Crystal record: Ag2WO4 (Fd-3m)

Ag2WO4 was derived from Na2WO4 (Fd-3m) by replacing Na by Ag.

PBEsol: plane-wave DFT (VASP), gave the structure
HSE06@PBE: hybrid DFT (GPAW), at the PBEsol geometry

Computing times, on virtual CPUs of a shared server
Method | k-points | One run
PBEsol (VASP) | 5×5×5 | not given
r2SCAN (GPAW) | 5×5×5 | 24 min on 4 CPUs
HSE06@PBE (GPAW) | 3×3×3 | 3.8 min on 6 CPUs
One run is the wall time to compute the 14-atom cell from scratch, at fixed geometry with those k-points, plus any analysis of its bands, orbitals and charges, which differs between methods.

A machine-learned potential finds that this structure, once disturbed, distorts and gains at least 15 meV per atom. Spin-orbit coupling is left out of the properties listed below, though the crystal holds W.

Method | Band gap (eV) | Formation energy (eV/atom) | Volume per atom (Å³) | Mean static permittivity
PBEsol | 1.45 | −1.214 | 14.21 | 10.3
HSE06@PBE | 3.23 | n/a | n/a | n/a

In PBEsol the gap is direct; the valence edge is mainly Ag d and O p; the conduction edge is mainly Ag s and O s. The machine-learned potential SevenNet-l3i5 disagrees on the volume per atom, giving 15.43 Å³.

The measured lattice constant a is 9.335 Å (Roca et al., 2016), while PBEsol gives 9.268 Å. The measured volume per atom is 14.53 Å³ (Roca et al., 2016), while PBEsol gives 14.21 Å³. The measured band gap is 3.21 eV (Roca et al., 2016), while HSE06@PBE gives 3.23 eV. The measured highest zone-centre phonon is 912 cm⁻¹ (Roca et al., 2016), while PBEsol gives 879 cm⁻¹.

At 0 K, PBEsol finds a vibration that is very soft or unstable, though PBEsol in the program Quantum ESPRESSO finds no imaginary vibration at the zone centre.

The crystal is cubic (Fd-3m). Its primitive cell in POSCAR format:
Ag2WO4
1.0
0 4.6338 4.6338
4.6338 0 4.6338
4.6338 4.6338 0
O Ag W
8 4 2
Direct
0.4136 0.8621 0.8621
0.8621 0.4136 0.8621
0.8621 0.8621 0.4136
0.8621 0.8621 0.8621
0.8364 0.3879 0.3879
0.3879 0.8364 0.3879
0.3879 0.3879 0.8364
0.3879 0.3879 0.3879
0.625 0.125 0.125
0.125 0.625 0.125
0.125 0.125 0.625
0.125 0.125 0.125
0.75 0.75 0.75
0.5 0.5 0.5